Relaxed structures: Zr2InC

In Zr2InC, every C atom was replaced by B, N or Si. Each began in the structure of Zr2InC, and the atoms and the lattice relaxed within its symmetry.

Zr2InB (P63/mmc), relaxed in PBEsol (VASP):
{"group": "P6_3/mmc", "cell": {"a": 3.413, "c": 15.227}, "sites": [["B", "2a", 0, 0, 0], ["In", "2d", "1/3", "2/3", 0.75], ["Zr", "4f", "1/3", "2/3", 0.0852]]}

Zr2InSi (P63/mmc), relaxed in PBEsol (VASP):
{"group": "P6_3/mmc", "cell": {"a": 3.636, "c": 15.157}, "sites": [["In", "2d", "1/3", "2/3", 0.75], ["Si", "2a", 0, 0, 0], ["Zr", "4f", "1/3", "2/3", 0.1013]]}

Zr2InB (P63/mmc), held on the lattice of Zr2InC, relaxed in r2SCAN (VASP):
{"group": "P6_3/mmc", "cell": {"a": 3.364, "c": 15.043}, "sites": [["B", "2a", 0, 0, 0], ["In", "2d", "1/3", "2/3", 0.75], ["Zr", "4f", "1/3", "2/3", 0.0866]]}

Zr2InB (P63/mmc), held on the lattice of Zr2InC, relaxed in PBEsol (VASP):
{"group": "P6_3/mmc", "cell": {"a": 3.331, "c": 14.93}, "sites": [["B", "2a", 0, 0, 0], ["In", "2d", "1/3", "2/3", 0.75], ["Zr", "4f", "1/3", "2/3", 0.0871]]}
